Relaxed structures: Pt2Cu

The amount of Zn in Pt2Cu was varied, by putting it in place of one Cu atom (next to 2 Cu and 10 Pt) in cells of 36 and 12 atoms. In each cell the atoms and the lattice relaxed.

Pt2Cu (C2/m), relaxed in r2SCAN:
{"group": "C2/m", "cell": {"a": 9.343, "b": 5.458, "c": 6.688, "beta": 90.37}, "sites": [["Cu", "4e", 0.25, 0.25, 0], ["Cu", "4i", 0.1654, 0.5, 0.3338], ["Pt", "2a", 0, 0, 0], ["Pt", "2b", 0, 0.5, 0], ["Pt", "4i", 0.1656, 0, 0.3302], ["Pt", "8j", 0.0871, 0.2514, 0.6712]]}

Pt2Cu (C2/m), relaxed in PBEsol:
{"group": "C2/m", "cell": {"a": 9.306, "b": 5.427, "c": 6.64, "beta": 90.28}, "sites": [["Cu", "4e", 0.25, 0.25, 0], ["Cu", "4i", 0.1661, 0.5, 0.3325], ["Pt", "2a", 0, 0, 0], ["Pt", "2b", 0, 0.5, 0], ["Pt", "4i", 0.1663, 0, 0.3298], ["Pt", "8j", 0.0865, 0.2514, 0.6703]]}

Zn substituting for Cu (next to 2 Cu and 10 Pt) in Pt2Cu (C2/m), 8.33% Zn, relaxed in r2SCAN:
36
Lattice="-4.6375 2.7316 -6.6812 4.7307 2.7304 -6.6839 0.0477 -5.4635 -6.6831" pbc="T T T"
Pt 0.928 -1.374 -15.56
Pt -1.437 0 -15.574
Pt 0.93 1.375 -15.56
Cu -2.249 -1.365 -13.365
Pt 0.096 0.002 -13.366
Cu -2.248 1.36 -13.365
Pt 0.088 2.734 -13.367
Cu 2.421 -1.389 -13.343
Cu 2.423 1.389 -13.344
Pt -3.06 -2.731 -11.163
Pt -0.737 -1.371 -11.173
Pt 3.946 -1.359 -11.169
Pt 1.632 -0.001 -11.158
Pt -0.736 1.373 -11.17
Pt -0.742 4.091 -11.169
Cu 1.627 -2.735 -11.133
Cu -3.056 0 -11.133
Cu 1.625 2.733 -11.132
Pt 0.895 -4.099 -8.881
Zn -1.48 -2.732 -8.909
Pt 0.893 -1.371 -8.882
Pt -1.485 0.004 -8.89
Cu 3.203 0.001 -8.919
Pt -3.802 1.358 -8.879
Pt 0.882 1.372 -8.88
Cu -1.481 2.729 -8.92
Pt 3.196 2.729 -8.894
Pt 0.029 -2.733 -6.691
Pt 0.052 -0.004 -6.686
Cu -2.297 1.368 -6.683
Cu 2.386 1.363 -6.685
Pt 0.04 2.729 -6.685
Pt 4.725 2.731 -6.686
Pt -0.784 -1.373 -4.487
Pt 1.585 -0.005 -4.479
Pt -0.784 1.37 -4.491

Zn substituting for Cu (next to 2 Cu and 10 Pt) in Pt2Cu (C2/m), 8.33% Zn, relaxed in PBEsol:
36
Lattice="-4.6228 2.7166 -6.6376 4.7069 2.7157 -6.634 0.0429 -5.4337 -6.6363" pbc="T T T"
Pt 0.905 -1.368 -15.458
Pt -1.448 0 -15.462
Pt 0.908 1.368 -15.458
Cu -2.248 -1.358 -13.273
Cu 2.403 -1.38 -13.25
Pt 0.087 0.002 -13.273
Cu -2.246 1.354 -13.273
Cu 2.406 1.38 -13.25
Pt 0.079 2.72 -13.273
Pt -3.049 -2.716 -11.091
Cu 1.618 -2.72 -11.062
Pt -0.735 -1.363 -11.09
Pt 3.928 -1.352 -11.082
Cu -3.045 0 -11.064
Pt 1.624 0 -11.082
Pt -0.735 1.365 -11.087
Cu 1.617 2.719 -11.061
Pt -0.741 4.069 -11.086
Pt 0.879 -4.077 -8.824
Zn -1.489 -2.718 -8.832
Pt 0.877 -1.363 -8.825
Pt -1.491 0.005 -8.826
Cu 3.177 0.001 -8.846
Pt -3.799 1.351 -8.825
Pt 0.867 1.364 -8.824
Cu -1.488 2.714 -8.85
Pt 3.17 2.713 -8.827
Pt 0.03 -2.719 -6.641
Pt 0.047 -0.004 -6.639
Cu -2.292 1.361 -6.638
Cu 2.371 1.356 -6.636
Pt 0.035 2.714 -6.639
Pt 4.701 2.716 -6.637
Pt -0.778 1.362 -4.454
Pt -0.778 -1.365 -4.45
Pt 1.581 -0.004 -4.45

Zn substituting for Cu (next to 2 Cu and 10 Pt) in Pt2Cu (C2/m), 25% Zn, relaxed in r2SCAN:
12
Lattice="4.6956 -2.7358 -0.0137 4.6956 2.7358 -0.0137 -0.0646 0 6.6997" pbc="T T T"
Cu 7.025 -1.346 0
Cu 7.025 1.346 0
Pt 3.852 -1.361 2.183
Pt 1.523 0 2.203
Cu 6.222 0 2.227
Pt 3.852 1.361 2.183
Zn 3.12 0 4.444
Pt 5.497 -1.364 4.485
Pt 7.813 0 4.456
Pt 5.497 1.364 4.485
Pt 4.6 0 6.671
Pt 9.323 0 6.67

Zn substituting for Cu (next to 2 Cu and 10 Pt) in Pt2Cu (C2/m), 25% Zn, relaxed in PBEsol:
12
Lattice="4.6785 -2.7201 -0.0096 4.6785 2.7201 -0.0096 -0.0586 0 6.6504" pbc="T T T"
Cu 7.003 -1.34 0.003
Cu 7.003 1.34 0.003
Pt 3.848 -1.354 2.176
Pt 1.528 0 2.184
Cu 6.209 0 2.207
Pt 3.848 1.354 2.176
Pt 5.47 -1.355 4.449
Zn 3.1 0 4.431
Pt 7.778 0 4.432
Pt 5.47 1.355 4.449
Pt 4.595 0 6.63
Pt 9.296 0 6.628
